Relaxed structures: HfTe2

Sheets with different numbers of (0001) layers were taken from layered HfTe2, stacked as in the bulk. Each sheet stands free in vacuum, and its atoms and in-plane lattice relaxed.

A sheet of HfTe2 (P-3m1), 2 layers, relaxed in PBE+D3(BJ) (VASP):
6
Lattice="3.8892 0 0 -1.9446 3.3681 0 0 0 23.1438" pbc="T T F"
Te 1.945 1.123 6.469
Hf 0 0 8.271
Te 0 2.245 10.061
Te 1.945 1.123 13.083
Hf 0 0 14.873
Te 0 2.245 16.674

A sheet of HfTe2 (P-3m1), 5 layers, relaxed in PBE+D3(BJ) (VASP):
15
Lattice="3.8832 0 0 -1.9416 3.363 0 0 0 42.8256" pbc="T T F"
Te 1.942 1.121 6.415
Hf 0 0 8.22
Te 0 2.242 10.012
Te 1.942 1.121 13.027
Hf 0 0 14.821
Te 0 2.242 16.615
Te 1.942 1.121 19.619
Hf 0 0 21.413
Te 0 2.242 23.206
Te 1.942 1.121 26.211
Hf 0 0 28.004
Te 0 2.242 29.798
Te 1.942 1.121 32.813
Hf 0 0 34.605
Te 0 2.242 36.411
